Relaxed structures: La2NiAu3Ge4

One point defect at a time was put into La2NiAu3Ge4: Ge vacancy (site 1 of 3); Ge vacancy (site 2 of 3). The perfect cell has 30 atoms. Its lattice was held, and the atoms relaxed.

La2NiAu3Ge4 (P-4m2), relaxed in r2SCAN:
{"group": "P-4m2", "cell": {"a": 4.366, "c": 10.589}, "sites": [["Au", "1b", 0.5, 0.5, 0], ["Au", "2g", 0, 0.5, 0.3615], ["Ge", "1c", 0.5, 0.5, 0.5], ["Ge", "1d", 0, 0, 0.5], ["Ge", "2g", 0, 0.5, 0.1216], ["La", "2g", 0, 0.5, 0.762], ["Ni", "1a", 0, 0, 0]]}

La2NiAu3Ge4 (P-4m2), relaxed in PBEsol:
{"group": "P-4m2", "cell": {"a": 4.321, "c": 10.534}, "sites": [["Au", "1b", 0.5, 0.5, 0], ["Au", "2g", 0, 0.5, 0.3608], ["Ge", "1c", 0.5, 0.5, 0.5], ["Ge", "1d", 0, 0, 0.5], ["Ge", "2g", 0, 0.5, 0.122], ["La", "2g", 0, 0.5, 0.7627], ["Ni", "1a", 0, 0, 0]]}

A neutral Ge vacancy (site 1 of 3) in La2NiAu3Ge4 (P-4m2), 30-atom cell, relaxed in r2SCAN:
{"group": "C222", "cell": {"a": 6.174, "b": 18.521, "c": 10.589}, "sites": [["Au", "2b", 0, 0.5, 0], ["Au", "4g", 0, 0.1657, 0], ["Au", "4k", 0.25, 0.25, 0.3659], ["Au", "8l", 0.2462, 0.082, 0.6359], ["Ge", "2d", 0, 0, 0.5], ["Ge", "4h", 0, 0.1679, 0.5], ["Ge", "4h", 0, 0.3389, 0.5], ["Ge", "4k", 0.25, 0.25, 0.1226], ["Ge", "8l", 0.2482, 0.4172, 0.877], ["La", "4k", 0.25, 0.25, 0.7605], ["La", "8l", 0.2477, 0.4169, 0.244], ["Ni", "2a", 0, 0, 0], ["Ni", "4g", 0, 0.3338, 0]]}

A neutral Ge vacancy (site 1 of 3) in La2NiAu3Ge4 (P-4m2), 30-atom cell, relaxed in PBEsol:
{"group": "C222", "cell": {"a": 6.111, "b": 18.334, "c": 10.534}, "sites": [["Au", "2b", 0, 0.5, 0], ["Au", "4g", 0, 0.1656, 0], ["Au", "4k", 0.25, 0.25, 0.3646], ["Au", "8l", 0.2489, 0.0815, 0.6357], ["Ge", "2d", 0, 0, 0.5], ["Ge", "4h", 0, 0.1674, 0.5], ["Ge", "4h", 0, 0.3382, 0.5], ["Ge", "4k", 0.25, 0.25, 0.1229], ["Ge", "8l", 0.248, 0.4172, 0.876], ["La", "4k", 0.25, 0.25, 0.7608], ["La", "8l", 0.2488, 0.4169, 0.2427], ["Ni", "2a", 0, 0, 0], ["Ni", "4g", 0, 0.3336, 0]]}

A neutral Ge vacancy (site 2 of 3) in La2NiAu3Ge4 (P-4m2), 30-atom cell, relaxed in r2SCAN:
{"group": "C222", "cell": {"a": 6.174, "b": 18.521, "c": 10.589}, "sites": [["Au", "2b", 0, 0.5, 0], ["Au", "4g", 0, 0.1665, 0], ["Au", "4k", 0.25, 0.25, 0.366], ["Au", "8l", 0.2465, 0.418, 0.6359], ["Ge", "2c", 0, 0.5, 0.5], ["Ge", "4h", 0, 0.1612, 0.5], ["Ge", "4h", 0, 0.3322, 0.5], ["Ge", "4k", 0.25, 0.25, 0.1228], ["Ge", "8l", 0.2468, 0.0821, 0.8768], ["La", "4k", 0.25, 0.25, 0.7608], ["La", "8l", 0.2485, 0.0832, 0.2437], ["Ni", "2a", 0, 0, 0], ["Ni", "4g", 0, 0.3355, 0]]}

A neutral Ge vacancy (site 2 of 3) in La2NiAu3Ge4 (P-4m2), 30-atom cell, relaxed in PBEsol:
{"group": "C222", "cell": {"a": 6.111, "b": 18.334, "c": 10.534}, "sites": [["Au", "2b", 0, 0.5, 0], ["Au", "4g", 0, 0.1665, 0], ["Au", "4k", 0.25, 0.25, 0.3647], ["Au", "8l", 0.2493, 0.4185, 0.6357], ["Ge", "2c", 0, 0.5, 0.5], ["Ge", "4h", 0, 0.1618, 0.5], ["Ge", "4h", 0, 0.3327, 0.5], ["Ge", "4k", 0.25, 0.25, 0.1231], ["Ge", "8l", 0.2466, 0.0821, 0.876], ["La", "4k", 0.25, 0.25, 0.761], ["La", "8l", 0.2495, 0.0832, 0.2424], ["Ni", "2a", 0, 0, 0], ["Ni", "4g", 0, 0.3353, 0]]}
